Relaxed structures: Li2MnI5

One point defect at a time was put into Li2MnI5: Li vacancy; I vacancy (site 1 of 4). The perfect cell has 32 atoms. Its lattice was held, and the atoms relaxed.

Li2MnI5 (Cm), spin-polarized, relaxed in r2SCAN:
{"group": "Cm", "cell": {"a": 11.34, "b": 9.213, "c": 6.825, "beta": 126.27}, "sites": [["I", "2a", 0.1793, 0, 0.99], ["I", "2a", 0.4124, 0.5, 0.2162], ["I", "2a", 0.4909, 0, 0.8472], ["I", "4b", 0.2024, 0.287, 0.5376], ["Li", "4b", 0.4992, 0.2928, 0.0005], ["Mn", "2a", 0.1974, 0, 0.5981]]}

Li2MnI5 (Cm), spin-polarized, relaxed in PBEsol:
{"group": "Cm", "cell": {"a": 11.012, "b": 8.96, "c": 6.639, "beta": 126.09}, "sites": [["I", "2a", 0.186, 0, 0.9976], ["I", "2a", 0.4081, 0.5, 0.2183], ["I", "2a", 0.4922, 0, 0.8351], ["I", "4b", 0.2007, 0.2904, 0.5363], ["Li", "4b", 0.4992, 0.2914, 0.0039], ["Mn", "2a", 0.1969, 0, 0.5964]]}

A neutral Li vacancy in Li2MnI5 (Cm), 32-atom cell, spin-polarized, relaxed in r2SCAN:
31
Lattice="-3.2039 0 -10.878 -4.1374 -9.2126 5.4279 -4.1374 9.2126 5.4279" pbc="T T T"
I -2.682 -0.016 -8.876
Mn -4.251 0.005 -6.567
I -4.474 -2.641 -6.167
I -4.5 2.652 -6.202
Li -7.309 7.273 -5.49
Li -7.3 -7.294 -5.433
I -2.278 0.015 -4.726
I -6.853 0.035 -3.509
I -5.107 4.538 -2.105
I -5.189 -4.46 -1.937
Mn -8.34 0 -1.144
I -2.747 -1.936 -0.798
I -8.704 -2.606 -0.732
I -2.826 1.94 -0.682
I -8.595 2.634 -0.647
Li -5.806 -6.469 0.03
Li -5.73 2.638 0.04
Li -5.741 6.507 -0.027
I -6.313 -0.079 0.563
I -5.221 4.601 1.995
I -5.175 -4.694 2.11
I -3.536 -0.014 3.263
Mn -6.731 -4.641 4.321
Mn -6.785 4.644 4.319
I -7.057 1.989 4.611
I -7.006 -1.997 4.683
Li -4.19 1.919 5.345
Li -4.141 -1.907 5.391
I -4.765 -4.597 6.192
I -4.835 4.577 6.193
I -7.629 0.07 8.696

A neutral Li vacancy in Li2MnI5 (Cm), 32-atom cell, spin-polarized, relaxed in PBEsol:
31
Lattice="-3.1215 0 -10.5606 -4.0369 -8.96 5.2713 -4.0369 8.96 5.2713" pbc="T T T"
I -2.59 -0.023 -8.595
Mn -4.153 0.004 -6.37
I -4.375 -2.599 -5.986
I -4.405 2.606 -6.018
Li -7.098 -7.075 -5.317
I -2.252 0.021 -4.523
I -6.628 0.029 -3.362
I -4.989 4.414 -2.09
I -5.046 -4.362 -1.997
Mn -8.12 -0.018 -1.098
I -2.71 -1.855 -0.782
I -8.479 -2.573 -0.698
I -2.768 1.859 -0.672
I -8.374 2.582 -0.619
Li -5.635 -6.29 -0.023
Li -5.584 2.558 0.047
Li -5.59 6.349 -0.047
I -6.146 -0.105 0.597
I -5.022 4.496 1.989
I -5.048 -4.543 2.098
I -3.462 -0.016 3.134
Mn -6.584 -4.517 4.219
Mn -6.634 4.527 4.192
I -6.844 -1.915 4.532
I -6.887 1.911 4.476
Li -4.031 -1.882 5.227
Li -4.088 1.893 5.192
Li -4.006 7.068 5.163
I -4.71 -4.475 6.098
I -4.774 4.463 6.094
I -7.423 0.081 8.38

A neutral I vacancy (site 1 of 4) in Li2MnI5 (Cm), 32-atom cell, spin-polarized, relaxed in r2SCAN:
31
Lattice="-3.2039 0 -10.878 -4.1374 -9.2126 5.4279 -4.1374 9.2126 5.4279" pbc="T T T"
I -4.437 -2.638 -6.068
I -4.437 2.638 -6.068
Mn -4.639 0 -5.749
I -2.262 0 -4.487
I -6.698 0 -3.514
I -5.179 -4.523 -2.061
I -5.179 4.523 -2.061
Mn -8.314 0 -1.052
I -2.788 -1.931 -0.62
I -2.788 1.931 -0.62
I -8.622 -2.657 -0.538
I -8.622 2.657 -0.538
Li -5.756 -6.552 -0.023
Li -5.617 -2.654 0.018
Li -5.617 2.654 0.018
Li -5.756 6.552 -0.023
I -6.232 0 0.758
I -5.125 -4.727 2.106
I -5.125 4.727 2.106
I -3.496 0 3.356
Li -4.069 -6.588 4.249
Li -4.069 6.588 4.249
Mn -6.821 -4.602 4.401
Mn -6.821 4.602 4.401
I -7.099 -1.908 4.627
I -7.099 1.908 4.627
Li -4.321 -1.903 5.36
Li -4.321 1.903 5.36
I -4.81 -4.515 6.217
I -4.81 4.515 6.217
I -7.59 0 8.619

A neutral I vacancy (site 1 of 4) in Li2MnI5 (Cm), 32-atom cell, spin-polarized, relaxed in PBEsol:
31
Lattice="-3.1215 0 -10.5606 -4.0369 -8.96 5.2713 -4.0369 8.96 5.2713" pbc="T T T"
I -4.358 -2.599 -5.87
I -4.358 2.599 -5.87
Mn -4.561 0 -5.553
I -2.203 0 -4.332
I -6.509 0 -3.378
I -5.059 -4.445 -2.082
I -5.059 4.445 -2.082
Mn -8.106 0 -0.997
I -2.761 -1.843 -0.645
I -2.761 1.843 -0.645
I -8.4 -2.594 -0.523
I -8.4 2.594 -0.523
Li -5.581 -6.379 -0.037
Li -5.478 -2.595 -0.027
Li -5.478 2.595 -0.027
Li -5.581 6.379 -0.037
I -6.123 0 0.817
I -4.963 -4.565 2.056
I -4.963 4.565 2.056
I -3.407 0 3.193
Li -4.02 -6.398 4.147
Li -4.02 6.398 4.147
Mn -6.659 -4.478 4.275
Mn -6.659 4.478 4.275
I -6.898 -1.833 4.523
I -6.898 1.833 4.523
Li -4.14 -1.91 5.182
Li -4.14 1.91 5.182
I -4.721 -4.443 6.127
I -4.721 4.443 6.127
I -7.384 0 8.35
